Relaxed structures: LiBSiO4

Hydrostatic pressure was applied to LiBSiO4. The atoms and the lattice relaxed at each pressure.

LiBSiO4 (I-4), at 5 GPa, relaxed in PBEsol (VASP):
{"group": "I-4", "cell": {"a": 4.331, "c": 6.755}, "sites": [["B", "2d", 0, 0.5, 0.75], ["Li", "2b", 0, 0, 0.5], ["O", "8g", 0.1651, 0.2729, 0.8712], ["Si", "2a", 0, 0, 0]]}

LiBSiO4 (I-4), at 10 GPa, relaxed in PBEsol (VASP):
{"group": "I-4", "cell": {"a": 4.27, "c": 6.682}, "sites": [["B", "2d", 0, 0.5, 0.75], ["Li", "2b", 0, 0, 0.5], ["O", "8g", 0.1721, 0.2728, 0.8706], ["Si", "2a", 0, 0, 0]]}

LiBSiO4 (I-4), at 15 GPa, relaxed in PBEsol (VASP):
{"group": "I-4", "cell": {"a": 4.22, "c": 6.614}, "sites": [["B", "2d", 0, 0.5, 0.75], ["Li", "2b", 0, 0, 0.5], ["O", "8g", 0.1779, 0.2725, 0.87], ["Si", "2a", 0, 0, 0]]}
